Relaxed structures: UCu4Al8

In UCu4Al8, one Cu atom in 8 was replaced by Mn or Fe. All runs used one cell of 26 atoms, in which the atoms and the lattice relaxed.

UCu4Al8 (I4/mmm), spin-polarized, relaxed in PBEsol:
{"group": "I4/mmm", "cell": {"a": 8.743, "c": 5.062}, "sites": [["Al", "8i", 0, 0.3455, 0], ["Al", "8j", 0, 0.2171, 0.5], ["Cu", "8f", 0.25, 0.25, 0.25], ["U", "2a", 0, 0, 0]]}

Mn substituting for Cu in UCu4Al8 (I4/mmm), 1 in 8, spin-polarized, relaxed in PBEsol (doubtful):
26
Lattice="-4.3725 4.3831 2.5399 4.3396 4.3368 2.5632 -4.3993 4.3478 -7.6053" pbc="T T T"
Cu -2.203 6.535 -6.288
Al -2.51 4.349 -5.068
Al -4.403 6.283 -5.071
Al -3.037 8.719 -5.027
Cu -6.579 6.548 -3.799
Cu -2.223 6.525 -3.787
Al -1.408 4.331 -2.548
Al -0.042 6.767 -2.503
Al -4.419 7.371 -2.53
Al -1.936 8.701 -2.507
Al -4.399 10.062 -2.505
Cu -2.193 2.183 -1.266
Cu -2.242 6.515 -1.287
Cu 2.122 6.517 -1.225
Al 0.034 3 -0.048
Al -2.47 4.381 0.018
Al -4.372 6.238 0.023
U -0.107 8.677 0.023
Al -0.08 5.702 0.079
Al -3.078 8.66 0.059
Cu -2.168 2.185 1.255
Mn -2.209 6.543 1.285
U -4.312 4.408 2.547
Al -1.341 4.425 2.511
Al -0.047 6.848 2.548
Al -1.949 8.704 2.553

Mn substituting for Cu in UCu4Al8 (I4/mmm), 1 in 8, spin-polarized, relaxed in r2SCAN (doubtful):
26
Lattice="-4.4091 4.4352 2.5514 4.3813 4.392 2.5778 -4.4399 4.3872 -7.6246" pbc="T T T"
Cu -2.247 6.592 -6.319
Al -2.518 4.396 -5.074
Al -4.446 6.351 -5.073
U -8.833 8.813 -5.075
Al -3.102 8.809 -5.035
Cu -2.226 2.218 -3.798
Cu -6.637 6.617 -3.805
Cu -2.242 6.595 -3.792
Al -1.381 4.381 -2.549
Al -0.037 6.839 -2.51
Al -4.461 7.48 -2.533
Al -1.965 8.794 -2.51
Al -4.431 10.146 -2.5
Cu -2.212 2.206 -1.268
Cu -2.237 6.599 -1.265
Al 0.004 3.056 -0.029
Al -2.479 4.41 0.027
Al -4.419 6.33 0.029
U -0.059 8.813 0.043
Al -0.048 5.748 0.07
Al -3.111 8.807 0.054
Mn -2.226 6.619 1.296
Al -1.341 4.431 2.538
Al -0.033 6.908 2.563
Al -1.973 8.828 2.566
Cu 2.182 6.585 3.839

Fe substituting for Cu in UCu4Al8 (I4/mmm), 1 in 8, spin-polarized, relaxed in PBEsol (doubtful):
26
Lattice="-4.3587 4.3648 2.536 4.3367 4.3343 2.5507 -4.3758 4.3462 -7.6052" pbc="T T T"
Cu -2.195 6.525 -6.304
Al -2.49 4.343 -5.069
Al -4.382 6.275 -5.074
U -8.696 8.721 -5.057
Al -3.024 8.712 -5.044
Cu -6.551 6.533 -3.802
Cu -2.203 6.518 -3.795
Al -1.382 4.324 -2.546
Al -0.024 6.761 -2.515
Al -4.387 7.359 -2.527
Al -1.916 8.693 -2.52
Al -4.378 10.042 -2.526
Cu -2.184 2.178 -1.267
Cu -2.211 6.511 -1.285
Cu 2.142 6.5 -1.241
Al 0.043 2.988 -0.049
Al -2.458 4.38 0.016
Al -4.342 6.223 0.022
Al -3.04 8.63 0.049
U -0.069 8.68 0.004
Al -0.073 5.702 0.065
Cu -2.173 2.19 1.257
Fe -2.195 6.527 1.276
Al -1.349 4.425 2.503
Al -0.047 6.832 2.53
Al -1.931 8.675 2.536

Fe substituting for Cu in UCu4Al8 (I4/mmm), 1 in 8, spin-polarized, relaxed in r2SCAN (doubtful):
26
Lattice="-4.3762 4.3947 2.5557 4.3644 4.3674 2.5823 -4.4072 4.3549 -7.6521" pbc="T T T"
Cu -2.218 6.548 -6.326
Al -2.494 4.358 -5.089
Al -4.415 6.316 -5.095
U -8.756 8.756 -5.089
Cu -2.217 6.549 -3.809
Cu -6.588 6.562 -3.822
Al -1.366 4.341 -2.552
Al -0.02 6.781 -2.523
Al -4.419 7.414 -2.535
Al -1.94 8.739 -2.529
Al -4.392 10.078 -2.528
Cu -2.196 2.187 -1.274
Cu -2.217 6.549 -1.292
Cu 2.152 6.551 -1.223
Al 0.038 3.025 -0.048
Al -2.457 4.404 0.03
Al -4.36 6.271 0.037
U -0.055 8.736 0.027
Al -0.065 5.717 0.082
Al -3.063 8.692 0.061
Cu -2.179 2.191 1.257
Fe -2.202 6.568 1.295
Al -1.341 4.445 2.528
Al 1.339 4.401 2.586
Al -0.044 6.866 2.553
Al -1.946 8.733 2.56
